Relaxed structures: Ni4GeSi3

Biaxial strain was applied to Ni4GeSi3 in the (001) plane. Positive strain is tensile. Indices refer to the conventional cell of the ordered crystal (Pm). The atoms and the rest of the lattice relaxed, so that the only stress is the imposed one.

Ni4GeSi3 (Pm), +1% biaxial strain in the (001) plane, relaxed in PBE (VASP):
{"group": "Pm", "cell": {"a": 5.309, "b": 3.399, "c": 5.649, "beta": 90.11}, "sites": [["Ge", "1a", 0.1828, 0, 0.5867], ["Ni", "1a", 0.0046, 0, 0.1854], ["Ni", "1a", 0.5115, 0, 0.3051], ["Ni", "1b", 0.5029, 0.5, 0.692], ["Ni", "1b", 0.9848, 0.5, 0.8192], ["Si", "1a", 0.6803, 0, 0.9181], ["Si", "1b", 0.3178, 0.5, 0.0817], ["Si", "1b", 0.8153, 0.5, 0.4117]]}

Ni4GeSi3 (Pm), +2% biaxial strain in the (001) plane, relaxed in PBE (VASP):
{"group": "Pm", "cell": {"a": 5.362, "b": 3.432, "c": 5.595, "beta": 90.16}, "sites": [["Ge", "1a", 0.1832, 0, 0.589], ["Ni", "1a", 0.004, 0, 0.1852], ["Ni", "1a", 0.5114, 0, 0.3055], ["Ni", "1b", 0.5034, 0.5, 0.6912], ["Ni", "1b", 0.9844, 0.5, 0.8197], ["Si", "1a", 0.6803, 0, 0.9163], ["Si", "1b", 0.3177, 0.5, 0.0833], ["Si", "1b", 0.8155, 0.5, 0.4098]]}

Ni4GeSi3 (Pm), +3% biaxial strain in the (001) plane, relaxed in PBE (VASP):
{"group": "Pm", "cell": {"a": 5.414, "b": 3.466, "c": 5.533, "beta": 90.24}, "sites": [["Ge", "1a", 0.1841, 0, 0.592], ["Ni", "1a", 0.0034, 0, 0.1852], ["Ni", "1a", 0.5113, 0, 0.3059], ["Ni", "1b", 0.504, 0.5, 0.6903], ["Ni", "1b", 0.9837, 0.5, 0.8203], ["Si", "1a", 0.6804, 0, 0.914], ["Si", "1b", 0.3177, 0.5, 0.085], ["Si", "1b", 0.8154, 0.5, 0.4073]]}

Ni4GeSi3 (Pm), +3% biaxial strain in the (001) plane, other dimensions held, relaxed in PBE (VASP):
{"group": "Pm", "cell": {"a": 5.414, "b": 3.466, "c": 5.701, "beta": 90.07}, "sites": [["Ge", "1a", 0.185, 0, 0.5874], ["Ni", "1a", 0.0019, 0, 0.1868], ["Ni", "1a", 0.5098, 0, 0.3028], ["Ni", "1b", 0.5057, 0.5, 0.6942], ["Ni", "1b", 0.9863, 0.5, 0.8182], ["Si", "1a", 0.6824, 0, 0.9176], ["Si", "1b", 0.3157, 0.5, 0.082], ["Si", "1b", 0.8132, 0.5, 0.4111]]}
